LaYBi2Se4 (P4/mmm)

LaYBi2Se4 was modelled from LaSe (Fm-3m) by replacing 75% of the La by Y in an ordered pattern, then replacing 66.7% of the Y by Bi in an ordered pattern.

The geometry is from LDA (VASP, 450 eV cutoff) under symmetry constraints. Values from the machine-learned potential PET-OMat-S follow a separate relaxation.

Computing times, on virtual CPUs of a shared server
Method | k-points | One run
LDA (VASP) | 7×7×7 | 3.7 min on 1 CPU
PET-OMat-S | n/a | under 1 s on 1 CPU
One run is the wall time to compute the 8-atom cell from scratch, at fixed geometry with those k-points, plus any analysis of its bands, orbitals and charges, which differs between methods.

A machine-learned potential finds that this structure, once disturbed, distorts and gains at least 110 meV per atom. The density of states is a broadened average over interpolated bands, and can be 20% or more from the value at the Fermi level itself.

The crystal is tetragonal (P4/mmm). Its primitive cell in POSCAR format:
LaYBi2Se4
1.0
0 5.9344 0
0 0 5.9344
6.0181 0 0
Se La Bi Y
4 1 2 1
Direct
0.5 0.5 0.5
0.5 0 0
0 0.5 0
0 0 0.5
0 0 0
0 0.5 0.5
0.5 0 0.5
0.5 0.5 0

Formation energy (eV/atom): LDA gives −0.990, PET-OMat-S gives −0.943
Volume per atom (Å³): LDA gives 26.49, PET-OMat-S gives 28.32
Density of states within 0.4 eV of E_F (states/eV per atom): LDA gives 0.58

It has no band gap in LDA. With 9×9×9 k-points in place of 7×7×7, LDA gives a density of states within 0.4 eV of E_F of 0.64 states/eV per atom.

At 0 K, LDA finds almost no stiffness against one strain.